Relaxed structures: LiTaO3

One point defect at a time was put into LiTaO3: Ta vacancy; Li-on-Ta antisite. The perfect cell has 40 atoms. Its lattice was held, and the atoms relaxed.

LiTaO3 (R3c), relaxed in PBE (VASP):
{"group": "R3c", "cell": {"a": 5.193, "c": 13.926}, "sites": [["Li", "6a", 0, 0, 0.2817], ["O", "18b", 0.0491, 0.3428, 0.069], ["Ta", "6a", 0, 0, 0.4994]]}

A neutral Ta vacancy in LiTaO3 (R3c), 40-atom cell, spin-polarized, relaxed in PBE (VASP):
{"group": "R3", "cell": {"a": 10.386, "c": 13.926}, "sites": [["Li", "3a", 0, 0, 0.2812], ["Li", "3a", 0, 0, 0.8377], ["Li", "9b", 0.1696, 0.3439, 0.1092], ["Li", "9b", 0.1765, 0.8219, 0.6197], ["O", "9b", 0.0038, 0.8094, 0.7374], ["O", "9b", 0.005, 0.3186, 0.7302], ["O", "9b", 0.011, 0.1692, 0.8941], ["O", "9b", 0.0144, 0.1871, 0.2299], ["O", "9b", 0.0236, 0.8634, 0.4029], ["O", "9b", 0.0251, 0.6728, 0.9085], ["O", "9b", 0.1315, 0.6846, 0.7301], ["O", "9b", 0.1758, 0.0327, 0.568], ["Ta", "3a", 0, 0, 0.5004], ["Ta", "9b", 0.0012, 0.5018, 0.9985], ["Ta", "9b", 0.156, 0.3344, 0.8337]]}

A neutral Li-on-Ta antisite in LiTaO3 (R3c), 40-atom cell, spin-polarized, relaxed in PBE (VASP):
{"group": "R3", "cell": {"a": 10.386, "c": 13.926}, "sites": [["Li", "3a", 0, 0, 0.2768], ["Li", "3a", 0, 0, 0.8058], ["Li", "3a", 0, 0, 0.9888], ["Li", "9b", 0.1619, 0.3354, 0.1106], ["Li", "9b", 0.164, 0.3374, 0.6161], ["O", "9b", 0.0028, 0.312, 0.7325], ["O", "9b", 0.0083, 0.1614, 0.8971], ["O", "9b", 0.0084, 0.8105, 0.7357], ["O", "9b", 0.0103, 0.1901, 0.2318], ["O", "9b", 0.0196, 0.8588, 0.4025], ["O", "9b", 0.0215, 0.6727, 0.9093], ["O", "9b", 0.1728, 0.6832, 0.7414], ["O", "9b", 0.1738, 0.0301, 0.5683], ["Ta", "3a", 0, 0, 0.4988], ["Ta", "9b", 0.0013, 0.5042, 0.9978], ["Ta", "9b", 0.007, 0.4974, 0.5022]]}
